Computed properties of PtAu2In (P4/mmm)

The starting structure is a calculated one from the Alexandria database (agm003170841).

How was it computed?
PBEsol: plane-wave DFT (our DFT code), gave the structure
MACE-MPA-0: machine-learned potential, relaxed for itself

Computing times, on virtual CPUs of a shared Intel Xeon server
Method | k-points | One run
PBEsol (our DFT code) | 10×10×10 | 40 s on 1 CPU
r2SCAN (our DFT code) | 10×10×10 | 70 s on 1 CPU
mBEEF (VASP) | 10×10×10 | not given
HSE06 (our DFT code) | 8×8×8 | 1.8 min on 4 CPUs
HISS (our DFT code) | 8×8×8 | 1.9 min on 4 CPUs
MACE-MPA-0 | n/a | under 1 s on 1 CPU
One run is the wall time to compute the 4-atom cell from scratch, at fixed geometry with those k-points, plus any analysis of its bands, orbitals and charges, which differs between methods.

PBEsol: This metal's shear constants change too much with the k-mesh or smearing to give. The plasma energy is the unscreened one, from the bands' slopes on the Fermi surface, which was sampled on a fine grid of its own, and not on the k-mesh. It is not the plasmon's energy, which is shifted by transitions between bands. Among metals that have been measured, Drude fits to optical data mostly come within 10% of such values for simple and noble metals. They are up to about 40% lower for transition metals and their compounds, and lower still for strongly correlated ones. The mean over directions is a root mean square. Spin-orbit coupling can matter with Au and Pt: in tests on metals with 5d elements, it lowered the plasma energy by 5% typically and 17% at most. The product ρλ of resistivity and mean free path follows from the Fermi surface alone, which was sampled on a fine grid of its own, and not on the k-mesh. It assumes one mean free path λ for all electrons, and gives neither ρ nor λ by itself. The smaller it is, the less resistivity a thin film's or wire's surfaces add. As a guide to real films it is rough: among metals that have been measured, fits to resistivity against thickness match it for some, and are larger for most, at times tenfold. The mean over directions is a harmonic one. Spin-orbit coupling can matter with Au and Pt: in tests on W and Pt, it raised ρλ by 10 to 25%.

Where are the atoms?
The crystal is tetragonal (P4/mmm). Its primitive cell in extended XYZ format, in Å:
4
Lattice="4.0689 0 0 0 4.0689 0 0 0 4.1372" pbc="T T T"
In 2.034 2.034 0
Pt 0 0 0
Au 0 2.034 2.069
Au 2.034 0 2.069

What is known of its stability?
At 0 K, PBEsol in the program Quantum ESPRESSO finds no imaginary vibration at the zone centre.

What does the calculation predict?
Method | Formation energy (eV/atom) | Volume per atom (Å³) | Drude plasma energy (mean over directions), in eV | Resistivity times mean free path, ρλ (mean over directions), in 10⁻¹⁶ Ω m²
PBEsol | −0.205 | 17.12 | 6.36 | 9.8
MACE-MPA-0 | −0.203 | 17.95 | n/a | n/a

It has no band gap in PBEsol. It has none in HSE06 or HISS either.